Relaxed structures: MgCdSi2As4

A uniaxial stress strained MgCdSi2As4 along [110]. Positive strain is tensile. The atoms and the rest of the lattice relaxed, so that the only stress is the imposed one.

MgCdSi2As4 (I-4), -2.4% uniaxial strain along [110], relaxed in r2SCAN:
{"group": "C2", "cell": {"a": 8.162, "b": 10.984, "c": 5.841, "beta": 134.27}, "sites": [["As", "4c", 0.2119, 0.3782, 0.4641], ["As", "4c", 0.2449, 0.1242, 0.9576], ["Cd", "2b", 0, 0.7481, 0.5], ["Mg", "2a", 0, 0.9975, 0], ["Si", "2a", 0, 0.4999, 0], ["Si", "2b", 0, 0.2497, 0.5]]}

MgCdSi2As4 (I-4), -2.4% uniaxial strain along [110], relaxed in PBEsol:
{"group": "C2", "cell": {"a": 8.136, "b": 10.97, "c": 5.823, "beta": 134.26}, "sites": [["As", "4c", 0.2132, 0.3777, 0.4643], ["As", "4c", 0.2459, 0.1248, 0.9604], ["Cd", "2b", 0, 0.7483, 0.5], ["Mg", "2a", 0, 0.9971, 0], ["Si", "2a", 0, 0.5, 0], ["Si", "2b", 0, 0.2496, 0.5]]}

MgCdSi2As4 (I-4), -1.2% uniaxial strain along [110], relaxed in r2SCAN:
{"group": "C2", "cell": {"a": 8.262, "b": 10.905, "c": 5.877, "beta": 134.64}, "sites": [["As", "4c", 0.2116, 0.3776, 0.4645], ["As", "4c", 0.2458, 0.1236, 0.9579], ["Cd", "2b", 0, 0.7492, 0.5], ["Mg", "2a", 0, 0.9988, 0], ["Si", "2a", 0, 0.4999, 0], ["Si", "2b", 0, 0.2498, 0.5]]}

MgCdSi2As4 (I-4), -1.2% uniaxial strain along [110], relaxed in PBEsol:
{"group": "C2", "cell": {"a": 8.236, "b": 10.889, "c": 5.858, "beta": 134.63}, "sites": [["As", "4c", 0.2131, 0.3772, 0.4649], ["As", "4c", 0.2468, 0.1241, 0.9606], ["Cd", "2b", 0, 0.7492, 0.5], ["Mg", "2a", 0, 0.9986, 0], ["Si", "2a", 0, 0.5, 0], ["Si", "2b", 0, 0.2497, 0.5]]}

MgCdSi2As4 (I-4), +1.2% uniaxial strain along [110], relaxed in r2SCAN:
{"group": "C2", "cell": {"a": 8.362, "b": 10.737, "c": 5.948, "beta": 134.65}, "sites": [["As", "4c", 0.2107, 0.6223, 0.4635], ["As", "4c", 0.2461, 0.8766, 0.9573], ["Cd", "2b", 0, 0.2507, 0.5], ["Mg", "2a", 0, 0.0012, 0], ["Si", "2a", 0, 0.5002, 0], ["Si", "2b", 0, 0.7503, 0.5]]}

MgCdSi2As4 (I-4), +1.2% uniaxial strain along [110], relaxed in PBEsol:
{"group": "C2", "cell": {"a": 8.335, "b": 10.715, "c": 5.928, "beta": 134.64}, "sites": [["As", "4c", 0.2123, 0.6227, 0.4641], ["As", "4c", 0.2472, 0.876, 0.9601], ["Cd", "2b", 0, 0.2506, 0.5], ["Mg", "2a", 0, 0.0013, 0], ["Si", "2a", 0, 0.5001, 0], ["Si", "2b", 0, 0.7504, 0.5]]}

MgCdSi2As4 (I-4), +2.4% uniaxial strain along [110], relaxed in r2SCAN:
{"group": "C2", "cell": {"a": 8.363, "b": 10.648, "c": 5.982, "beta": 134.3}, "sites": [["As", "4c", 0.21, 0.6216, 0.4623], ["As", "4c", 0.2457, 0.8761, 0.9566], ["Cd", "2b", 0, 0.2512, 0.5], ["Mg", "2a", 0, 0.0023, 0], ["Si", "2a", 0, 0.5004, 0], ["Si", "2b", 0, 0.7507, 0.5]]}

MgCdSi2As4 (I-4), +2.4% uniaxial strain along [110], relaxed in PBEsol:
{"group": "C2", "cell": {"a": 8.336, "b": 10.621, "c": 5.962, "beta": 134.29}, "sites": [["As", "4c", 0.2116, 0.622, 0.4628], ["As", "4c", 0.2468, 0.8755, 0.9597], ["Cd", "2b", 0, 0.2511, 0.5], ["Mg", "2a", 0, 0.0026, 0], ["Si", "2a", 0, 0.5003, 0], ["Si", "2b", 0, 0.7508, 0.5]]}

MgCdSi2As4 (I-4), +2.4% uniaxial strain along [110], other dimensions held, relaxed in r2SCAN:
{"group": "C2", "cell": {"a": 8.362, "b": 10.823, "c": 5.984, "beta": 134.32}, "sites": [["As", "4c", 0.21, 0.6219, 0.4622], ["As", "4c", 0.2458, 0.8759, 0.9566], ["Cd", "2b", 0, 0.2512, 0.5], ["Mg", "2a", 0, 0.0021, 0], ["Si", "2a", 0, 0.5004, 0], ["Si", "2b", 0, 0.7506, 0.5]]}

MgCdSi2As4 (I-4), +2.4% uniaxial strain along [110], other dimensions held, relaxed in PBEsol:
{"group": "C2", "cell": {"a": 8.336, "b": 10.804, "c": 5.966, "beta": 134.32}, "sites": [["As", "4c", 0.2116, 0.6223, 0.4627], ["As", "4c", 0.2469, 0.8754, 0.9595], ["Cd", "2b", 0, 0.2511, 0.5], ["Mg", "2a", 0, 0.0024, 0], ["Si", "2a", 0, 0.5003, 0], ["Si", "2b", 0, 0.7507, 0.5]]}
